Crystal record: CaMgAl (Imma)

The starting structure is a calculated one from the Alexandria database (agm005641521).

Our DFT code relaxed the cell in r2SCAN, with our DFT code's soft PAW datasets, plane waves to 500 eV, Gaussian smearing of 0.1 eV. A copy was also relaxed with the hybrid HSE06 (our DFT code).

Computing times, on virtual CPUs of a shared AMD EPYC server
Method | k-points | One run
r2SCAN (our DFT code) | 9×9×9 | 69 s on 1 CPU
MS2 (VASP) | 9×9×9 | not given
OFR2 (VASP) | 9×9×9 | not given
HSE06 (our DFT code) | 7×7×7 | 37 s on 4 CPUs
HISS (our DFT code) | 7×7×7 | 36 s on 4 CPUs
One run is the wall time to compute the 6-atom cell from scratch, at fixed geometry with those k-points, plus any analysis of its bands, orbitals and charges, which differs between methods.

The plasma energy is the unscreened one, from the bands' slopes on the Fermi surface, which was sampled on a fine grid of its own, and not on the k-mesh. It is not the plasmon's energy, which is shifted by transitions between bands. Among metals that have been measured, Drude fits to optical data mostly come within 10% of such values for simple and noble metals. They are up to about 40% lower for transition metals and their compounds, and lower still for strongly correlated ones. The mean over directions is a root mean square. The resistivity is only the part that phonons cause in a perfect, ordered crystal, by the Boltzmann equation with harmonic phonons and no thermal expansion. In tests, half of 74 compounds measured 1.1 to 2 times r2SCAN's value, or 1.2 to 2.1 times PBEsol's, in part from their defects. A quarter measured more, carbides often several times as much, and a few about a third less than was computed. The mean over directions is the inverse of the mean conductivity, and is near a polycrystal's value. HSE06 tends to make a metal's bands too wide and its moments too large, so a GGA is often nearer to measurement.

Orthorhombic, Imma (No. 74), with a = 5.906 Å, b = 5.953 Å, c = 8.293 Å
Mg 4c (1/4, 1/4, 1/4)
Al 4a (0, 0, 0)
Ca 4e (0, 1/4, 0.630)

Property | Method and value
Formation energy (eV/atom) | r2SCAN gives −0.214, HSE06 gives −0.187
Volume per atom (Å³) | r2SCAN gives 24.30, HSE06 gives 24.63
Resistivity from phonons at 300 K (mean over directions), in μΩ cm | r2SCAN gives 15.0
Drude plasma energy (mean over directions), in eV | r2SCAN gives 5.26

It has no band gap in r2SCAN. It has none in HSE06 or HISS either.

At 0 K, r2SCAN finds no imaginary vibration in a supercell of 48 atoms.